Relaxed structures: MnRhAs

One point defect at a time was put into MnRhAs: As-on-Mn antisite; Rh-on-Mn antisite; Mn-on-Rh antisite. The perfect cell has 36 atoms. Its lattice was held, and the atoms relaxed.

MnRhAs (P63mc), spin-polarized, relaxed in r2SCAN:
{"group": "P6_3mc", "cell": {"a": 4.074, "c": 6.443}, "sites": [["As", "2b", "1/3", "2/3", 0.6739], ["Mn", "2a", 0, 0, 0.4956], ["Rh", "2b", "1/3", "2/3", 0.2843]]}

A neutral As-on-Mn antisite in MnRhAs (P63mc), 36-atom cell, spin-polarized, relaxed in r2SCAN:
{"group": "P31m", "cell": {"a": 7.056, "c": 12.886}, "sites": [["As", "1a", 0, 0, 0.9632], ["As", "3c", 0, 0.3275, 0.3399], ["As", "3c", 0, 0.3405, 0.8326], ["As", "3c", 0, 0.6713, 0.5859], ["As", "3c", 0, 0.6772, 0.0926], ["Mn", "1a", 0, 0, 0.2398], ["Mn", "1a", 0, 0, 0.4919], ["Mn", "1a", 0, 0, 0.7398], ["Mn", "2b", "1/3", "2/3", 0.0054], ["Mn", "2b", "1/3", "2/3", 0.2539], ["Mn", "2b", "1/3", "2/3", 0.499], ["Mn", "2b", "1/3", "2/3", 0.7455], ["Rh", "3c", 0, 0.3381, 0.6398], ["Rh", "3c", 0, 0.3478, 0.1488], ["Rh", "3c", 0, 0.6608, 0.392], ["Rh", "3c", 0, 0.6689, 0.8952]]}

A neutral As-on-Mn antisite in MnRhAs (P63mc), 36-atom cell, spin-polarized, relaxed in PBEsol:
{"group": "P31m", "cell": {"a": 6.973, "c": 12.607}, "sites": [["As", "1a", 0, 0, 0.9673], ["As", "3c", 0, 0.3315, 0.3394], ["As", "3c", 0, 0.3355, 0.8306], ["As", "3c", 0, 0.6704, 0.5853], ["As", "3c", 0, 0.6705, 0.0921], ["Mn", "1a", 0, 0, 0.247], ["Mn", "1a", 0, 0, 0.4997], ["Mn", "1a", 0, 0, 0.7484], ["Mn", "2b", "1/3", "2/3", 0.0078], ["Mn", "2b", "1/3", "2/3", 0.2539], ["Mn", "2b", "1/3", "2/3", 0.5006], ["Mn", "2b", "1/3", "2/3", 0.7496], ["Rh", "3c", 0, 0.3379, 0.6366], ["Rh", "3c", 0, 0.3407, 0.146], ["Rh", "3c", 0, 0.6627, 0.8922], ["Rh", "3c", 0, 0.6655, 0.39]]}

A neutral Rh-on-Mn antisite in MnRhAs (P63mc), 36-atom cell, spin-polarized, relaxed in r2SCAN:
{"group": "P31m", "cell": {"a": 7.056, "c": 12.886}, "sites": [["As", "3c", 0, 0.3313, 0.336], ["As", "3c", 0, 0.338, 0.8373], ["As", "3c", 0, 0.6674, 0.5863], ["As", "3c", 0, 0.6725, 0.0844], ["Mn", "1a", 0, 0, 0.2453], ["Mn", "1a", 0, 0, 0.4968], ["Mn", "1a", 0, 0, 0.7517], ["Mn", "2b", "1/3", "2/3", 0.2486], ["Mn", "2b", "1/3", "2/3", 0.4978], ["Mn", "2b", "1/3", "2/3", 0.7464], ["Mn", "2b", "1/3", "2/3", 0.9964], ["Rh", "1a", 0, 0, 0.0183], ["Rh", "3c", 0, 0.3337, 0.6426], ["Rh", "3c", 0, 0.3398, 0.1412], ["Rh", "3c", 0, 0.6642, 0.3914], ["Rh", "3c", 0, 0.6713, 0.8914]]}

A neutral Rh-on-Mn antisite in MnRhAs (P63mc), 36-atom cell, spin-polarized, relaxed in PBEsol:
{"group": "P31m", "cell": {"a": 6.973, "c": 12.607}, "sites": [["As", "3c", 0, 0.3301, 0.3358], ["As", "3c", 0, 0.337, 0.8361], ["As", "3c", 0, 0.6671, 0.5856], ["As", "3c", 0, 0.6712, 0.0846], ["Mn", "1a", 0, 0, 0.2471], ["Mn", "1a", 0, 0, 0.4993], ["Mn", "1a", 0, 0, 0.7534], ["Mn", "2b", "1/3", "2/3", 0.2515], ["Mn", "2b", "1/3", "2/3", 0.5011], ["Mn", "2b", "1/3", "2/3", 0.75], ["Mn", "2b", "1/3", "2/3", 0.9998], ["Rh", "1a", 0, 0, 0.0153], ["Rh", "3c", 0, 0.3331, 0.6402], ["Rh", "3c", 0, 0.3398, 0.1403], ["Rh", "3c", 0, 0.6633, 0.3896], ["Rh", "3c", 0, 0.6701, 0.8887]]}

A neutral Mn-on-Rh antisite in MnRhAs (P63mc), 36-atom cell, spin-polarized, relaxed in r2SCAN:
{"group": "P31m", "cell": {"a": 7.056, "c": 12.886}, "sites": [["As", "1a", 0, 0, 0.0832], ["As", "1a", 0, 0, 0.5842], ["As", "2b", "1/3", "2/3", 0.0885], ["As", "2b", "1/3", "2/3", 0.5874], ["As", "3c", 0, 0.6666, 0.3368], ["As", "3c", 0, 0.6706, 0.8378], ["Mn", "1a", 0, 0, 0.8902], ["Mn", "3c", 0, 0.3332, 0.4974], ["Mn", "3c", 0, 0.3346, 0.2483], ["Mn", "3c", 0, 0.3374, 0.0007], ["Mn", "3c", 0, 0.344, 0.7449], ["Rh", "1a", 0, 0, 0.3895], ["Rh", "2b", "1/3", "2/3", 0.3925], ["Rh", "2b", "1/3", "2/3", 0.894], ["Rh", "3c", 0, 0.6681, 0.1416], ["Rh", "3c", 0, 0.6708, 0.6427]]}

A neutral Mn-on-Rh antisite in MnRhAs (P63mc), 36-atom cell, spin-polarized, relaxed in PBEsol (doubtful):
{"group": "P31m", "cell": {"a": 6.973, "c": 12.607}, "sites": [["As", "1a", 0, 0, 0.0802], ["As", "1a", 0, 0, 0.5854], ["As", "2b", "1/3", "2/3", 0.0848], ["As", "2b", "1/3", "2/3", 0.5883], ["As", "3c", 0, 0.6663, 0.3349], ["As", "3c", 0, 0.6778, 0.8401], ["Mn", "1a", 0, 0, 0.8911], ["Mn", "3c", 0, 0.3318, 0.998], ["Mn", "3c", 0, 0.3333, 0.5016], ["Mn", "3c", 0, 0.3341, 0.2495], ["Mn", "3c", 0, 0.3399, 0.7522], ["Rh", "1a", 0, 0, 0.389], ["Rh", "2b", "1/3", "2/3", 0.3913], ["Rh", "2b", "1/3", "2/3", 0.8886], ["Rh", "3c", 0, 0.6677, 0.1383], ["Rh", "3c", 0, 0.6691, 0.6424]]}
